Relaxed structures: TaWMo2S8

Biaxial strain was applied to TaWMo2S8 in the (100) plane. Positive strain is tensile. Indices refer to the conventional cell of the ordered crystal (Cm). The atoms and the rest of the lattice relaxed, so that the only stress is the imposed one.

TaWMo2S8 (Cm), relaxed in r2SCAN+D3(BJ) (VASP):
{"group": "Cm", "cell": {"a": 25.06, "b": 3.213, "c": 5.569, "beta": 102.84}, "sites": [["Mo", "2a", 0.125, 0, 0.79], ["Mo", "2a", 0.375, 0, 0.7073], ["S", "2a", 0.0608, 0, 0.3972], ["S", "2a", 0.0618, 0.5, 0.8913], ["S", "2a", 0.1882, 0.5, 0.0177], ["S", "2a", 0.1892, 0, 0.5255], ["S", "2a", 0.3119, 0.5, 0.4781], ["S", "2a", 0.312, 0, 0.9793], ["S", "2a", 0.438, 0, 0.1055], ["S", "2a", 0.4381, 0.5, 0.604], ["Ta", "2a", 0.125, 0.5, 0.2945], ["W", "2a", 0.375, 0.5, 0.2096]]}

TaWMo2S8 (Cm), relaxed in rev-vdW-DF2 (VASP):
{"group": "Cm", "cell": {"a": 25.044, "b": 3.211, "c": 5.565, "beta": 102.82}, "sites": [["Mo", "2a", 0.125, 0.5, 0.2926], ["Mo", "2a", 0.375, 0.5, 0.2093], ["S", "2a", 0.0612, 0, 0.3951], ["S", "2a", 0.0613, 0.5, 0.8942], ["S", "2a", 0.1887, 0.5, 0.0217], ["S", "2a", 0.1887, 0, 0.5222], ["S", "2a", 0.3101, 0.5, 0.4734], ["S", "2a", 0.311, 0, 0.9817], ["S", "2a", 0.439, 0, 0.1097], ["S", "2a", 0.4399, 0.5, 0.603], ["Ta", "2a", 0.375, 0, 0.7064], ["W", "2a", 0.125, 0, 0.7906]]}

TaWMo2S8 (Cm), -1.2% biaxial strain in the (100) plane, relaxed in r2SCAN+D3(BJ) (VASP):
{"group": "Cm", "cell": {"a": 25.14, "b": 3.175, "c": 5.502, "beta": 102.64}, "sites": [["Mo", "2a", 0.125, 0, 0.7903], ["Mo", "2a", 0.375, 0, 0.7074], ["S", "2a", 0.0605, 0, 0.3968], ["S", "2a", 0.0615, 0.5, 0.8909], ["S", "2a", 0.1885, 0.5, 0.0181], ["S", "2a", 0.1895, 0, 0.5258], ["S", "2a", 0.3117, 0.5, 0.4781], ["S", "2a", 0.3117, 0, 0.9788], ["S", "2a", 0.4383, 0, 0.1056], ["S", "2a", 0.4384, 0.5, 0.6045], ["Ta", "2a", 0.125, 0.5, 0.2943], ["W", "2a", 0.375, 0.5, 0.2095]]}

TaWMo2S8 (Cm), -1.2% biaxial strain in the (100) plane, relaxed in rev-vdW-DF2 (VASP):
{"group": "Cm", "cell": {"a": 25.13, "b": 3.173, "c": 5.498, "beta": 102.63}, "sites": [["Mo", "2a", 0.125, 0, 0.791], ["Mo", "2a", 0.375, 0, 0.7075], ["S", "2a", 0.0598, 0, 0.3966], ["S", "2a", 0.0606, 0.5, 0.8899], ["S", "2a", 0.1894, 0.5, 0.0186], ["S", "2a", 0.1902, 0, 0.5268], ["S", "2a", 0.311, 0.5, 0.4778], ["S", "2a", 0.311, 0, 0.9778], ["S", "2a", 0.439, 0, 0.1059], ["S", "2a", 0.439, 0.5, 0.6054], ["Ta", "2a", 0.125, 0.5, 0.2934], ["W", "2a", 0.375, 0.5, 0.2093]]}

TaWMo2S8 (Cm), -2.4% biaxial strain in the (100) plane, relaxed in r2SCAN+D3(BJ) (VASP):
{"group": "Cm", "cell": {"a": 25.225, "b": 3.136, "c": 5.435, "beta": 102.44}, "sites": [["Mo", "2a", 0.125, 0, 0.4593], ["Mo", "2a", 0.375, 0, 0.0427], ["S", "2a", 0.0602, 0, 0.7238], ["S", "2a", 0.0611, 0.5, 0.2315], ["S", "2a", 0.1889, 0.5, 0.3592], ["S", "2a", 0.1898, 0, 0.8535], ["S", "2a", 0.3114, 0.5, 0.1449], ["S", "2a", 0.3114, 0, 0.6448], ["S", "2a", 0.4385, 0, 0.7715], ["S", "2a", 0.4386, 0.5, 0.2724], ["Ta", "2a", 0.125, 0.5, 0.9559], ["W", "2a", 0.375, 0.5, 0.5407]]}

TaWMo2S8 (Cm), -2.4% biaxial strain in the (100) plane, relaxed in rev-vdW-DF2 (VASP):
{"group": "Cm", "cell": {"a": 25.225, "b": 3.134, "c": 5.431, "beta": 102.43}, "sites": [["Mo", "2a", 0.125, 0, 0.4586], ["Mo", "2a", 0.375, 0, 0.0427], ["S", "2a", 0.0595, 0, 0.7226], ["S", "2a", 0.0603, 0.5, 0.2308], ["S", "2a", 0.1897, 0.5, 0.3601], ["S", "2a", 0.1905, 0, 0.8537], ["S", "2a", 0.3107, 0.5, 0.144], ["S", "2a", 0.3107, 0, 0.6445], ["S", "2a", 0.4393, 0, 0.7726], ["S", "2a", 0.4393, 0.5, 0.2729], ["Ta", "2a", 0.125, 0.5, 0.9566], ["W", "2a", 0.375, 0.5, 0.5409]]}

TaWMo2S8 (Cm), -3.6% biaxial strain in the (100) plane, relaxed in r2SCAN+D3(BJ) (VASP):
{"group": "Cm", "cell": {"a": 25.31, "b": 3.098, "c": 5.368, "beta": 102.23}, "sites": [["Mo", "2a", 0.125, 0, 0.4589], ["Mo", "2a", 0.375, 0, 0.0426], ["S", "2a", 0.0599, 0, 0.7235], ["S", "2a", 0.0607, 0.5, 0.2311], ["S", "2a", 0.1893, 0.5, 0.3595], ["S", "2a", 0.1901, 0, 0.8538], ["S", "2a", 0.3111, 0.5, 0.1444], ["S", "2a", 0.3111, 0, 0.6447], ["S", "2a", 0.4388, 0, 0.772], ["S", "2a", 0.4389, 0.5, 0.2725], ["Ta", "2a", 0.125, 0.5, 0.9562], ["W", "2a", 0.375, 0.5, 0.5408]]}

TaWMo2S8 (Cm), -3.6% biaxial strain in the (100) plane, relaxed in rev-vdW-DF2 (VASP):
{"group": "Cm", "cell": {"a": 25.325, "b": 3.096, "c": 5.364, "beta": 102.23}, "sites": [["Mo", "2a", 0.125, 0, 0.7919], ["Mo", "2a", 0.375, 0, 0.7073], ["S", "2a", 0.0592, 0, 0.3962], ["S", "2a", 0.06, 0.5, 0.8897], ["S", "2a", 0.1901, 0.5, 0.0198], ["S", "2a", 0.1908, 0, 0.5277], ["S", "2a", 0.3104, 0.5, 0.4772], ["S", "2a", 0.3105, 0, 0.9765], ["S", "2a", 0.4395, 0.5, 0.6059], ["S", "2a", 0.4395, 0, 0.1059], ["Ta", "2a", 0.125, 0.5, 0.2932], ["W", "2a", 0.375, 0.5, 0.2089]]}

TaWMo2S8 (Cm), -3.6% biaxial strain in the (100) plane, other dimensions held, relaxed in r2SCAN+D3(BJ) (VASP):
{"group": "Cm", "cell": {"a": 25.022, "b": 3.098, "c": 5.368, "beta": 102.39}, "sites": [["Mo", "2a", 0.125, 0, 0.7912], ["Mo", "2a", 0.375, 0, 0.7074], ["S", "2a", 0.0592, 0, 0.3957], ["S", "2a", 0.0601, 0.5, 0.8898], ["S", "2a", 0.19, 0.5, 0.0198], ["S", "2a", 0.1909, 0, 0.5272], ["S", "2a", 0.3104, 0.5, 0.477], ["S", "2a", 0.3105, 0, 0.9768], ["S", "2a", 0.4395, 0, 0.1063], ["S", "2a", 0.4396, 0.5, 0.6059], ["Ta", "2a", 0.125, 0.5, 0.2938], ["W", "2a", 0.375, 0.5, 0.2091]]}

TaWMo2S8 (Cm), -3.6% biaxial strain in the (100) plane, other dimensions held, relaxed in rev-vdW-DF2 (VASP):
{"group": "Cm", "cell": {"a": 25.0, "b": 3.096, "c": 5.364, "beta": 102.38}, "sites": [["Mo", "2a", 0.125, 0, 0.7918], ["Mo", "2a", 0.375, 0, 0.7074], ["S", "2a", 0.0584, 0, 0.3954], ["S", "2a", 0.0592, 0.5, 0.8888], ["S", "2a", 0.1909, 0.5, 0.0205], ["S", "2a", 0.1916, 0, 0.5283], ["S", "2a", 0.3096, 0.5, 0.4766], ["S", "2a", 0.3097, 0, 0.9758], ["S", "2a", 0.4403, 0.5, 0.6068], ["S", "2a", 0.4403, 0, 0.1067], ["Ta", "2a", 0.125, 0.5, 0.293], ["W", "2a", 0.375, 0.5, 0.2089]]}
